Li2PCl (R3m)

This crystal was modelled from Ag2PCl (R3m; itself made from AgSe by substitution) by replacing Ag by Li.

How was it computed?
Structure relaxed by PBEsol in the program VASP. Relaxed separately: the machine-learned potential SevenNet-l3i5.

Computing times, on virtual CPUs of a shared Intel Xeon (Granite Rapids) server
Method | k-points | One run
PBEsol (VASP) | 11×11×11 | 80 s on 1 CPU
LAK (VASP) | 11×11×11 | 7.5 min on 1 CPU
SevenNet-l3i5 | n/a | under 1 s on 1 CPU
One run is the wall time to compute the 4-atom cell from scratch, at fixed geometry with those k-points, plus any analysis of its bands, orbitals and charges, which differs between methods.

A machine-learned potential finds that this structure, once disturbed, distorts and gains at least 312 meV per atom. The density of states is a broadened average over interpolated bands, and can be 20% or more from the value at the Fermi level itself. The orbitals' densities at the program's own Fermi level add up to more than the PBEsol density of states. Two such values in three are over 10% too low, and some by half. The formation energy's elemental references include orthorhombic P. The Fermi velocity is from interpolated bands, which at times puts it 10 to 20% too low.

What does the calculation predict?
Property | PBEsol | SevenNet-l3i5
Formation energy (eV/atom) | −0.768 | −0.723
Volume per atom (Å³) | 17.53 | 19.34
Density of states at E_F (states/eV per atom) | 0.17 | n/a
Highest phonon at Γ (cm⁻¹) | n/a | 480
Mean Fermi velocity (10⁵ m/s) | 8.7 | n/a

It has no band gap in PBEsol, and the states at the Fermi level are mainly P p. With 15×15×15 k-points in place of 11×11×11, PBEsol gives a mean Fermi velocity of 9.5 × 10⁵ m/s.

What is known of its stability?
At 0 K, local-orbital PBEsol in the program SIESTA finds it unstable, with imaginary vibration at the zone centre (down to 67i cm⁻¹).

Where are the atoms?
The crystal is trigonal (R3m). Its primitive cell in extended XYZ format, in Å:
4
Lattice="1.6118 2.7917 0 -1.6118 2.7917 0 0 -1.8611 7.7924" pbc="T T T"
P 0 3.722 5.227
Cl 0 1.861 1.179
Li 0 3.722 7.711
Li 0 1.861 3.416